Crystal record: AlIn3PAs2Sb (Amm2)

AlIn3PAs2Sb was modelled from In4PAs2Sb (Cmmm; itself made from InSb by substitution) by replacing 25% of the In by Al in an ordered pattern.

The geometry is from r2SCAN (500 eV cutoff) under symmetry constraints. Values from PBEsol and the machine-learned potential PET-OMat-S follow a separate relaxation.

Computing times, on virtual CPUs of a shared Intel Xeon (Granite Rapids) server
Method | k-points | One run
r2SCAN | 6×6×10 | 80 s on 6 CPUs
PBEsol | 6×6×10 | 3.8 min on 1 CPU
PET-OMat-S | n/a | under 1 s on 1 CPU
One run is the wall time to compute the 8-atom cell from scratch, at fixed geometry with those k-points, plus any analysis of its bands, orbitals and charges, which differs between methods.

The density of states is a broadened average over interpolated bands, and can be 20% or more from the value at the Fermi level itself. The formation energy's elemental references include orthorhombic P.

Method | Formation energy (eV/atom) | Volume per atom (Å³) | Bulk modulus (GPa) | Density of states within 0.4 eV of E_F (states/eV per atom)
r2SCAN | −0.109 | 22.57 | n/a | 0.43
PBEsol | −0.055 | 22.16 | n/a | 0.46
PET-OMat-S | −0.025 | 23.30 | 55 | n/a

It has no band gap in r2SCAN. The tight-binding model GFN1-xTB has no result, as it failed a test of convergence.

At 0 K, PET-OMat-S finds no imaginary vibration in a supercell of 16 atoms. Its r2SCAN energy of mixing from In4PAs2Sb and Al4PAs2Sb in the Cmmm structure is +16 meV/atom.

data_AlIn3PAs2Sb
_symmetry_space_group_name_H-M 'Amm2'
_symmetry_Int_Tables_number 38
_cell_length_a 3.93
_cell_length_b 8.125
_cell_length_c 11.31
_cell_angle_alpha 90
_cell_angle_beta 90
_cell_angle_gamma 90
loop_
_atom_site_label
_atom_site_fract_x
_atom_site_fract_y
_atom_site_fract_z
P1 0 0 0.9913
As1 0.5 0.2733 0.2472
Al1 0 0 0.7661
In1 0.5 0.2719 0.4967
In2 0 0 0.2437
Sb1 0 0 0.511